Relaxed structures: La4Y2O9

In La4Y2O9, one La atom in 12 (site 3 of 4) was replaced by Ba or Hf. All runs used one cell of 45 atoms, in which the atoms and the lattice relaxed.

La4Y2O9 (P3m1), relaxed in PBE (VASP):
{"group": "P3m1", "cell": {"a": 3.856, "c": 18.264}, "sites": [["La", "1a", 0, 0, 0.0857], ["La", "1b", "1/3", "2/3", 0.2615], ["La", "1b", "1/3", "2/3", 0.5877], ["La", "1b", "1/3", "2/3", 0.9139], ["O", "1a", 0, 0, 0.2192], ["O", "1a", 0, 0, 0.5456], ["O", "1a", 0, 0, 0.8718], ["O", "1b", "1/3", "2/3", 0.1196], ["O", "1b", "1/3", "2/3", 0.4484], ["O", "1b", "1/3", "2/3", 0.7748], ["O", "1c", "2/3", "1/3", 0.3397], ["O", "1c", "2/3", "1/3", 0.6658], ["O", "1c", "2/3", "1/3", 0.9935], ["Y", "1a", 0, 0, 0.4233], ["Y", "1a", 0, 0, 0.7496]]}

Ba substituting for La (site 3 of 4) in La4Y2O9 (P3m1), 1 in 12, spin-polarized, relaxed in PBE (VASP):
{"group": "P31m", "cell": {"a": 6.699, "c": 18.366}, "sites": [["Ba", "1a", 0, 0, 0.9183], ["La", "2b", "1/3", "2/3", 0.9134], ["La", "3c", 0, 0.6629, 0.0883], ["La", "3c", 0, 0.6653, 0.7373], ["La", "3c", 0, 0.6666, 0.4124], ["O", "1a", 0, 0, 0.1289], ["O", "1a", 0, 0, 0.4546], ["O", "1a", 0, 0, 0.7721], ["O", "2b", "1/3", "2/3", 0.1324], ["O", "2b", "1/3", "2/3", 0.4551], ["O", "2b", "1/3", "2/3", 0.7755], ["O", "3c", 0, 0.3355, 0.3366], ["O", "3c", 0, 0.3384, 0.6568], ["O", "3c", 0, 0.3539, 0.0112], ["O", "3c", 0, 0.6467, 0.8742], ["O", "3c", 0, 0.6677, 0.2285], ["O", "3c", 0, 0.6681, 0.5512], ["Y", "1a", 0, 0, 0.2504], ["Y", "1a", 0, 0, 0.5758], ["Y", "2b", "1/3", "2/3", 0.2525], ["Y", "2b", "1/3", "2/3", 0.5763]]}

Hf substituting for La (site 3 of 4) in La4Y2O9 (P3m1), 1 in 12, spin-polarized, relaxed in PBE (VASP):
45
Lattice="0 6.3785 -0.1617 -5.9696 -3.1892 0.0809 0 -0.4477 18.5945" pbc="T T T"
O -2.473 -1.073 0.133
O -3.507 2.116 0.053
La -0.005 4.175 1.144
La -3.96 4.143 1.418
La -2.02 0.954 1.499
O -0.005 6.2 2.125
O -1.833 3.288 2.276
O -4.147 0.099 2.357
O -1.956 0.981 3.989
O -4.024 -2.208 4.069
Y -0.005 0.03 4.54
Y -2.101 3.197 4.511
Y -3.879 0.008 4.592
O -0.005 4.167 4.673
O -3.639 1.997 6.095
O -2.34 -1.192 6.176
O -0.005 1.63 6.254
La -0.005 3.957 7.243
La -3.995 4.002 7.576
La -1.985 0.813 7.657
O -0.005 6.001 8.285
O -1.867 3.125 8.403
O -4.113 -0.064 8.484
O -1.938 0.829 10.126
O -4.042 -2.36 10.206
Y -2.116 3.041 10.646
Y -0.005 -0.161 10.682
Y -3.864 -0.148 10.727
O -0.005 3.964 10.838
O -3.641 1.854 12.207
O -2.339 -1.335 12.288
O -0.005 1.416 12.421
La -0.005 3.756 13.39
La -4.007 3.837 13.711
La -1.973 0.648 13.792
O -1.913 2.978 14.494
O -0.005 5.799 14.541
O -4.067 -0.211 14.575
O -4.07 3.707 16.236
O -1.91 0.517 16.317
Hf -0.005 -0.081 16.723
La -1.957 2.88 16.911
La -4.023 -0.309 16.992
O -0.005 4.379 17.198
O -0.005 1.367 18.364
